Relaxed structures: In3GaTeSe3

Biaxial strain was applied to In3GaTeSe3 in the (001) plane. Positive strain is tensile. Indices refer to the conventional cell of the ordered crystal (Pm). The atoms and the rest of the lattice relaxed, so that the only stress is the imposed one.

In3GaTeSe3 (Pm), relaxed in PBE+D3(BJ) (VASP):
{"group": "Pm", "cell": {"a": 6.992, "b": 4.046, "c": 8.649, "beta": 105.97}, "sites": [["Ga", "1a", 0.1104, 0, 0.338], ["In", "1a", 0.0063, 0, 0.0205], ["In", "1b", 0.4975, 0.5, 0.0054], ["In", "1b", 0.6192, 0.5, 0.339], ["Se", "1a", 0.8497, 0, 0.4868], ["Se", "1b", 0.1132, 0.5, 0.8629], ["Se", "1b", 0.31, 0.5, 0.4706], ["Te", "1a", 0.6092, 0, 0.823]]}

In3GaTeSe3 (Pm), -0.75% biaxial strain in the (001) plane, relaxed in r2SCAN+D3(BJ) (VASP):
{"group": "Pm", "cell": {"a": 6.916, "b": 4.0, "c": 8.844, "beta": 105.56}, "sites": [["Ga", "1a", 0.1087, 0, 0.3342], ["In", "1a", 0.0061, 0, 0.0256], ["In", "1b", 0.4996, 0.5, 0.0092], ["In", "1b", 0.6187, 0.5, 0.3334], ["Se", "1a", 0.8474, 0, 0.4785], ["Se", "1b", 0.1157, 0.5, 0.8732], ["Se", "1b", 0.3082, 0.5, 0.4614], ["Te", "1a", 0.6111, 0, 0.8307]]}

In3GaTeSe3 (Pm), -0.75% biaxial strain in the (001) plane, relaxed in PBE+D3(BJ) (VASP):
{"group": "Pm", "cell": {"a": 6.94, "b": 4.016, "c": 8.691, "beta": 105.8}, "sites": [["Ga", "1a", 0.1101, 0, 0.3374], ["In", "1a", 0.0055, 0, 0.0218], ["In", "1b", 0.4983, 0.5, 0.0062], ["In", "1b", 0.6194, 0.5, 0.3375], ["Se", "1a", 0.8499, 0, 0.4872], ["Se", "1b", 0.1129, 0.5, 0.8635], ["Se", "1b", 0.3106, 0.5, 0.4704], ["Te", "1a", 0.6087, 0, 0.8222]]}

In3GaTeSe3 (Pm), -1.5% biaxial strain in the (001) plane, relaxed in r2SCAN+D3(BJ) (VASP):
{"group": "Pm", "cell": {"a": 6.863, "b": 3.97, "c": 8.886, "beta": 105.44}, "sites": [["Ga", "1a", 0.1083, 0, 0.3338], ["In", "1a", 0.0053, 0, 0.0269], ["In", "1b", 0.5005, 0.5, 0.0098], ["In", "1b", 0.6189, 0.5, 0.3321], ["Se", "1a", 0.8476, 0, 0.479], ["Se", "1b", 0.1152, 0.5, 0.8736], ["Se", "1b", 0.3089, 0.5, 0.4612], ["Te", "1a", 0.6105, 0, 0.8299]]}

In3GaTeSe3 (Pm), -1.5% biaxial strain in the (001) plane, relaxed in PBE+D3(BJ) (VASP):
{"group": "Pm", "cell": {"a": 6.887, "b": 3.985, "c": 8.732, "beta": 105.63}, "sites": [["Ga", "1a", 0.11, 0, 0.3368], ["In", "1a", 0.0048, 0, 0.0231], ["In", "1b", 0.499, 0.5, 0.0069], ["In", "1b", 0.6196, 0.5, 0.3361], ["Se", "1a", 0.8501, 0, 0.4875], ["Se", "1b", 0.1125, 0.5, 0.864], ["Se", "1b", 0.3113, 0.5, 0.4703], ["Te", "1a", 0.6082, 0, 0.8216]]}

In3GaTeSe3 (Pm), -2.25% biaxial strain in the (001) plane, relaxed in r2SCAN+D3(BJ) (VASP):
{"group": "Pm", "cell": {"a": 6.811, "b": 3.94, "c": 8.929, "beta": 105.34}, "sites": [["Ga", "1a", 0.1079, 0, 0.3333], ["In", "1a", 0.0046, 0, 0.0281], ["In", "1b", 0.5016, 0.5, 0.0104], ["In", "1b", 0.6191, 0.5, 0.3307], ["Se", "1a", 0.8479, 0, 0.4794], ["Se", "1b", 0.1148, 0.5, 0.8743], ["Se", "1b", 0.3097, 0.5, 0.461], ["Te", "1a", 0.6098, 0, 0.829]]}

In3GaTeSe3 (Pm), -2.25% biaxial strain in the (001) plane, relaxed in PBE+D3(BJ) (VASP):
{"group": "Pm", "cell": {"a": 6.835, "b": 3.955, "c": 8.779, "beta": 105.55}, "sites": [["Ga", "1a", 0.109, 0, 0.3361], ["In", "1a", 0.004, 0, 0.0243], ["In", "1b", 0.5005, 0.5, 0.0077], ["In", "1b", 0.6199, 0.5, 0.3348], ["Se", "1a", 0.8504, 0, 0.488], ["Se", "1b", 0.1124, 0.5, 0.8649], ["Se", "1b", 0.3118, 0.5, 0.4697], ["Te", "1a", 0.6074, 0, 0.8207]]}

In3GaTeSe3 (Pm), -2.25% biaxial strain in the (001) plane, other dimensions held, relaxed in r2SCAN+D3(BJ) (VASP):
{"group": "Pm", "cell": {"a": 6.811, "b": 3.94, "c": 8.788, "beta": 105.36}, "sites": [["Ga", "1a", 0.1083, 0, 0.3344], ["In", "1a", 0.0047, 0, 0.0254], ["In", "1b", 0.5009, 0.5, 0.0094], ["In", "1b", 0.6194, 0.5, 0.334], ["Se", "1a", 0.849, 0, 0.4832], ["Se", "1b", 0.1147, 0.5, 0.8694], ["Se", "1b", 0.3091, 0.5, 0.4647], ["Te", "1a", 0.6093, 0, 0.8257]]}

In3GaTeSe3 (Pm), -2.25% biaxial strain in the (001) plane, other dimensions held, relaxed in PBE+D3(BJ) (VASP):
{"group": "Pm", "cell": {"a": 6.835, "b": 3.955, "c": 8.634, "beta": 105.62}, "sites": [["Ga", "1a", 0.1099, 0, 0.3377], ["In", "1a", 0.0043, 0, 0.0218], ["In", "1b", 0.4992, 0.5, 0.0063], ["In", "1b", 0.6201, 0.5, 0.3379], ["Se", "1a", 0.8516, 0, 0.4918], ["Se", "1b", 0.1116, 0.5, 0.8596], ["Se", "1b", 0.3117, 0.5, 0.4737], ["Te", "1a", 0.6069, 0, 0.8174]]}
